Relaxed structures: Cu

A uniaxial stress strained pure Cu along [11-20]. Positive strain is tensile. The atoms and the rest of the lattice relaxed, so that the only stress is the imposed one.

Cu (P63/mmc), +1% uniaxial strain along [11-20], relaxed in PBE (VASP):
{"group": "Cmcm", "cell": {"a": 2.597, "b": 4.43, "c": 4.188}, "sites": [["Cu", "4c", 0, 0.3316, 0.75]]}

Cu (P63/mmc), +2% uniaxial strain along [11-20], relaxed in PBE (VASP):
{"group": "Cmcm", "cell": {"a": 2.622, "b": 4.408, "c": 4.182}, "sites": [["Cu", "4c", 0, 0.3296, 0.75]]}

Cu (P63/mmc), +3% uniaxial strain along [11-20], relaxed in PBE (VASP):
{"group": "Cmcm", "cell": {"a": 2.648, "b": 4.386, "c": 4.175}, "sites": [["Cu", "4c", 0, 0.3273, 0.75]]}

Cu (P63/mmc), +3% uniaxial strain along [11-20], relaxed in LDA (GPAW):
{"group": "Cmcm", "cell": {"a": 2.569, "b": 4.249, "c": 4.058}, "sites": [["Cu", "4c", 0, 0.3265, 0.75]]}

Cu (P63/mmc), +3% uniaxial strain along [11-20], relaxed in r2SCAN (GPAW):
{"group": "Cmcm", "cell": {"a": 2.617, "b": 4.331, "c": 4.127}, "sites": [["Cu", "4c", 0, 0.3263, 0.75]]}

Cu (P63/mmc), +3% uniaxial strain along [11-20], other dimensions held, relaxed in PBE (VASP):
{"group": "Cmcm", "cell": {"a": 2.648, "b": 4.453, "c": 4.195}, "sites": [["Cu", "4c", 0, 0.3295, 0.75]]}
